Tetragonal Fe2CuAlC from first principles

This crystal was built from Fe2NiAlC (P4/mmm) by replacing Ni by Cu.

How was it computed?
Structure relaxed by PBEsol in the program VASP. Relaxed separately: the hybrid HSE06 (our DFT code).

Computing times, on virtual CPUs of a shared AMD EPYC server
Method | k-points | One run
PBEsol (VASP) | 11×11×11 | not given
r2SCAN (our DFT code) | 11×11×11 | 55 s on 1 CPU
HSE06 (our DFT code) | 9×9×9 | 51 s on 8 CPUs
PBEsol+DMFT (w2dynamics) | 16×16×16 | not given
One run is the wall time to compute the 5-atom cell from scratch, at fixed geometry with those k-points, plus any analysis of its bands, orbitals and charges, which differs between methods. DMFT's k-points and times are for primitive cells, which can have fewer atoms, and one run covers its bands and all the iterations of its loop.

The formation energy's elemental references include diamond-cubic C. The anisotropy is the energy with the spins across an axis, as a mean over such directions, less that with them along it. Here that axis is the crystal's main axis of symmetry. It is the spin-orbit part alone, with no dipolar or shape energy, for a perfectly ordered crystal at 0 K, from the magnetic force theorem on a finer k-mesh than the one listed (in the first method, 17×17×17). In tests on 17 metals, PBEsol gave the measured sign for 16, but came within a factor of two for only 10. HSE06 tends to make a metal's bands too wide and its moments too large, so a GGA is often nearer to measurement. Bulk Fe2CuAlC was computed with parallel spins. At its relaxed geometry under PBEsol, the lower of two antiparallel starts ends within 15 meV per magnetic atom, so the true order is left open.

Where are the atoms?
The crystal is tetragonal (P4/mmm). Its primitive cell in JSON:
{"lattice_angstrom": [[3.7142, 0.0, 0.0], [0.0, 3.7142, 0.0], [0.0, 0.0, 3.8096]], "species": ["C", "Al", "Fe", "Fe", "Cu"], "fractional": [[0.0, 0.0, 0.5], [0.5, 0.5, 0.0], [0.0, 0.5, 0.5], [0.5, 0.0, 0.5], [0.0, 0.0, 0.0]]}

What does the calculation predict?
Method | Formation energy (eV/atom) | Spin moment per atom (μB) | Volume per atom (Å³) | Magnetocrystalline anisotropy (positive for an easy axis), in meV/atom
PBEsol | −0.046 | 0.21 | 10.51 | 0.017
HSE06 | n/a | 0.97 | n/a | n/a

It has no band gap in PBEsol, and the states at the Fermi level are mainly Fe d. It has none in HSE06 either. Dynamical mean-field theory (PBEsol+DMFT in w2dynamics; U = 6.6 eV and J = 0.82 eV on Fe d) describes the paramagnet at 600 K. Such results depend on U and J. The paramagnet is a Fermi liquid. It has a mass enhancement of 2.0 and no large unscreened d moment.

What is known of its stability?
At 0 K, PBEsol finds no imaginary vibration at the zone centre.